Mg2Mn4SeTe5 (P3m1)

Mg2Mn4SeTe5 was modelled from Mg2Cd4SeTe5 (P3m1; itself made from CdTe by substitution) by replacing Cd by Mn.

How was it computed?
We optimised the atoms and lattice with plane-wave PBE in VASP, keeping the symmetry. We then ran the hybrid PBE0 (VASP) on the result. For comparison we relaxed it with the machine-learned potential MACE-MPA-0.

Computing times, on virtual CPUs of a shared server
Method | k-points | One run
PBE (VASP) | 7×7×1 | 10 min on 8 CPUs
PBE0 (VASP) | 4×4×1 | 14 min on 16 CPUs
MACE-MPA-0 | n/a | under 1 s on 1 CPU
One run is the wall time to compute the 12-atom cell from scratch, at fixed geometry with those k-points, plus any analysis of its bands, orbitals and charges, which differs between methods.

Spin-orbit coupling is left out of the properties listed below, though the crystal holds Te. The formation energy's elemental references include antiferromagnetic fcc Mn. The spins were started parallel, and another order may lie lower.

Where are the atoms?
The crystal is trigonal (P3m1). Its primitive cell in extended XYZ format, in Å:
12
Lattice="4.4875 0 0 -2.2438 3.8863 0 0 0 21.8719" pbc="T T T"
Mg 2.244 1.295 17.988
Mg 0 2.591 3.611
Se 2.244 1.295 15.391
Mn 0 0 21.747
Mn 0 2.591 14.776
Mn 0 0 11.062
Mn 2.244 1.295 7.367
Te 0 0 19.019
Te 0 2.591 12.008
Te 0 0 8.304
Te 2.244 1.295 4.635
Te 0 2.591 0.792

What does the calculation predict?
Property | PBE | PBE0 | MACE-MPA-0
Band gap (eV) | 0.12 | 2.23 | n/a
Formation energy (eV/atom) | −0.381 | n/a | −0.434
Spin moment per atom (μB) | 1.67 | 1.67 | n/a
Volume per atom (Å³) | 31.79 | n/a | 32.30
Bulk modulus (GPa) | n/a | n/a | 39

The PBE gap is so narrow that the bands may be crossed or inverted. Local-orbital PBE in the program CP2K has no result, as it failed a test of convergence. mBJ in the program VASP has no result, as it failed a test of convergence.

What is known of its stability?
At 0 K, MACE-MPA-0 finds no imaginary vibration in a supercell of 48 atoms.